Relaxed structures: C18H12N2O2

Hydrostatic pressure was applied to C18H12N2O2. The atoms and the lattice relaxed at each pressure.

C18H12N2O2 (C2), relaxed in r2SCAN+D3(BJ) (our DFT code):
{"group": "C2", "cell": {"a": 15.603, "b": 7.963, "c": 5.399, "beta": 93.79}, "sites": [["C", "4c", 0.0377, 0.2141, 0.085], ["C", "4c", 0.0836, 0.8814, 0.8086], ["C", "4c", 0.0977, 0.7194, 0.7259], ["C", "4c", 0.1031, 0.1013, 0.1394], ["C", "4c", 0.12, 0.9355, 0.0389], ["C", "4c", 0.1488, 0.6091, 0.8695], ["C", "4c", 0.1535, 0.1855, 0.3303], ["C", "4c", 0.1737, 0.8246, 0.1782], ["C", "4c", 0.188, 0.6634, 0.0937], ["H", "4c", 0.0441, 0.9669, 0.6947], ["H", "4c", 0.0693, 0.6781, 0.548], ["H", "4c", 0.1581, 0.4825, 0.8041], ["H", "4c", 0.2026, 0.8639, 0.3566], ["H", "4c", 0.2127, 0.1437, 0.425], ["H", "4c", 0.2285, 0.5775, 0.2038], ["N", "4c", 0.1229, 0.3326, 0.3841], ["O", "4c", 0.0492, 0.3528, 0.2289]]}

C18H12N2O2 (C2), relaxed in rVV10 (VASP):
{"group": "C2", "cell": {"a": 15.444, "b": 7.944, "c": 5.362, "beta": 93.46}, "sites": [["C", "4c", 0.0379, 0.2181, 0.0865], ["C", "4c", 0.0834, 0.8824, 0.8059], ["C", "4c", 0.0968, 0.7184, 0.7224], ["C", "4c", 0.1038, 0.1036, 0.1417], ["C", "4c", 0.1207, 0.9367, 0.0387], ["C", "4c", 0.1483, 0.6064, 0.8676], ["C", "4c", 0.1547, 0.1861, 0.3376], ["C", "4c", 0.1747, 0.8239, 0.1792], ["C", "4c", 0.1884, 0.6608, 0.0941], ["H", "4c", 0.0438, 0.9691, 0.6904], ["H", "4c", 0.0678, 0.6768, 0.5429], ["H", "4c", 0.157, 0.4785, 0.8009], ["H", "4c", 0.2043, 0.8632, 0.3594], ["H", "4c", 0.2143, 0.1414, 0.4329], ["H", "4c", 0.2291, 0.5737, 0.2053], ["N", "4c", 0.1244, 0.3348, 0.396], ["O", "4c", 0.0489, 0.3583, 0.2361]]}

C18H12N2O2 (C2), at 2 GPa, relaxed in r2SCAN+D3(BJ) (our DFT code):
{"group": "C2", "cell": {"a": 14.858, "b": 7.905, "c": 5.043, "beta": 90.34}, "sites": [["C", "4c", 0.0378, 0.7793, 0.9117], ["C", "4c", 0.0836, 0.1229, 0.1927], ["C", "4c", 0.0949, 0.2902, 0.2677], ["C", "4c", 0.1049, 0.8936, 0.8571], ["C", "4c", 0.1226, 0.0622, 0.9597], ["C", "4c", 0.1464, 0.3983, 0.1148], ["C", "4c", 0.1547, 0.8088, 0.6574], ["C", "4c", 0.1778, 0.1709, 0.814], ["C", "4c", 0.1894, 0.3371, 0.8914], ["H", "4c", 0.0436, 0.039, 0.3136], ["H", "4c", 0.0647, 0.3375, 0.4471], ["H", "4c", 0.1536, 0.5289, 0.1739], ["H", "4c", 0.2092, 0.1258, 0.6345], ["H", "4c", 0.2149, 0.8514, 0.5602], ["H", "4c", 0.2305, 0.4223, 0.7767], ["N", "4c", 0.1223, 0.6602, 0.5995], ["O", "4c", 0.0477, 0.6393, 0.7603]]}

C18H12N2O2 (C2), at 2 GPa, relaxed in rVV10 (our DFT code):
{"group": "C2", "cell": {"a": 14.823, "b": 7.958, "c": 5.063, "beta": 90.31}, "sites": [["C", "4c", 0.0381, 0.7785, 0.9115], ["C", "4c", 0.0835, 0.1216, 0.195], ["C", "4c", 0.0939, 0.2891, 0.2697], ["C", "4c", 0.1055, 0.8932, 0.8573], ["C", "4c", 0.123, 0.0614, 0.9612], ["C", "4c", 0.145, 0.3982, 0.1157], ["C", "4c", 0.1558, 0.8104, 0.6556], ["C", "4c", 0.178, 0.1712, 0.8148], ["C", "4c", 0.1886, 0.3377, 0.8918], ["H", "4c", 0.0438, 0.037, 0.3171], ["H", "4c", 0.0633, 0.3359, 0.4497], ["H", "4c", 0.1515, 0.5288, 0.1755], ["H", "4c", 0.21, 0.1267, 0.6351], ["H", "4c", 0.2162, 0.855, 0.5585], ["H", "4c", 0.2294, 0.4236, 0.7757], ["N", "4c", 0.124, 0.6614, 0.5944], ["O", "4c", 0.048, 0.6382, 0.7577]]}

C18H12N2O2 (C2), at 4 GPa, relaxed in r2SCAN+D3(BJ) (our DFT code) (doubtful: two programs disagree under rVV10):
{"group": "C2", "cell": {"a": 14.283, "b": 7.856, "c": 4.954, "beta": 91.61}, "sites": [["C", "4c", 0.0385, 0.7744, 0.9104], ["C", "4c", 0.0845, 0.121, 0.1972], ["C", "4c", 0.0938, 0.2904, 0.2698], ["C", "4c", 0.1067, 0.8915, 0.8557], ["C", "4c", 0.1241, 0.061, 0.9609], ["C", "4c", 0.1442, 0.4005, 0.1121], ["C", "4c", 0.157, 0.8094, 0.6497], ["C", "4c", 0.1792, 0.1716, 0.8118], ["C", "4c", 0.1887, 0.3398, 0.8872], ["H", "4c", 0.0455, 0.0351, 0.3218], ["H", "4c", 0.0635, 0.3376, 0.4518], ["H", "4c", 0.1502, 0.5322, 0.1705], ["H", "4c", 0.2115, 0.1265, 0.6309], ["H", "4c", 0.2178, 0.8553, 0.5499], ["H", "4c", 0.2292, 0.4272, 0.7701], ["N", "4c", 0.124, 0.6594, 0.5897], ["O", "4c", 0.0486, 0.6348, 0.7549]]}

C18H12N2O2 (C2), at 4 GPa, relaxed in rVV10 (our DFT code) (doubtful: two programs disagree under rVV10):
{"group": "C2", "cell": {"a": 14.306, "b": 7.897, "c": 4.98, "beta": 91.59}, "sites": [["C", "4c", 0.0386, 0.7732, 0.9102], ["C", "4c", 0.0841, 0.1203, 0.1979], ["C", "4c", 0.0932, 0.2898, 0.2709], ["C", "4c", 0.1066, 0.8912, 0.8547], ["C", "4c", 0.1239, 0.0605, 0.9611], ["C", "4c", 0.1438, 0.4005, 0.1135], ["C", "4c", 0.1571, 0.8108, 0.6474], ["C", "4c", 0.179, 0.1719, 0.8122], ["C", "4c", 0.1886, 0.34, 0.8881], ["H", "4c", 0.045, 0.0341, 0.3228], ["H", "4c", 0.0626, 0.3368, 0.4532], ["H", "4c", 0.1499, 0.5321, 0.1736], ["H", "4c", 0.2116, 0.1274, 0.6307], ["H", "4c", 0.2177, 0.8587, 0.5467], ["H", "4c", 0.2292, 0.4278, 0.7711], ["N", "4c", 0.1253, 0.6597, 0.5853], ["O", "4c", 0.0486, 0.6329, 0.7528]]}

C18H12N2O2 (C2), at 6 GPa, relaxed in r2SCAN+D3(BJ) (our DFT code) (doubtful: two programs disagree under rVV10):
{"group": "C2", "cell": {"a": 13.926, "b": 7.831, "c": 4.873, "beta": 92.75}, "sites": [["C", "4c", 0.0389, 0.7718, 0.9097], ["C", "4c", 0.0847, 0.1206, 0.2005], ["C", "4c", 0.0926, 0.2912, 0.2705], ["C", "4c", 0.1078, 0.8903, 0.8554], ["C", "4c", 0.1252, 0.0601, 0.9628], ["C", "4c", 0.1422, 0.402, 0.1089], ["C", "4c", 0.1585, 0.8097, 0.6461], ["C", "4c", 0.1803, 0.1713, 0.8113], ["C", "4c", 0.1881, 0.3407, 0.8838], ["H", "4c", 0.0461, 0.0339, 0.3277], ["H", "4c", 0.062, 0.3391, 0.4538], ["H", "4c", 0.1473, 0.5344, 0.1664], ["H", "4c", 0.2137, 0.1255, 0.6303], ["H", "4c", 0.2199, 0.857, 0.5451], ["H", "4c", 0.2281, 0.4294, 0.7652], ["N", "4c", 0.1255, 0.6587, 0.5844], ["O", "4c", 0.049, 0.6322, 0.7509]]}

C18H12N2O2 (C2), at 6 GPa, relaxed in rVV10 (our DFT code) (doubtful: two programs disagree under rVV10):
{"group": "C2", "cell": {"a": 13.96, "b": 7.878, "c": 4.898, "beta": 92.77}, "sites": [["C", "4c", 0.039, 0.7708, 0.9096], ["C", "4c", 0.0842, 0.12, 0.2011], ["C", "4c", 0.092, 0.2905, 0.2716], ["C", "4c", 0.1076, 0.8902, 0.8548], ["C", "4c", 0.1249, 0.0598, 0.9629], ["C", "4c", 0.142, 0.4017, 0.1107], ["C", "4c", 0.1585, 0.8111, 0.6442], ["C", "4c", 0.1802, 0.1715, 0.812], ["C", "4c", 0.188, 0.3408, 0.8853], ["H", "4c", 0.0456, 0.0332, 0.3285], ["H", "4c", 0.0612, 0.3383, 0.455], ["H", "4c", 0.1472, 0.5339, 0.1697], ["H", "4c", 0.2138, 0.1262, 0.6305], ["H", "4c", 0.2195, 0.8606, 0.5425], ["H", "4c", 0.2283, 0.4295, 0.7666], ["N", "4c", 0.1267, 0.6592, 0.581], ["O", "4c", 0.0493, 0.6305, 0.7501]]}
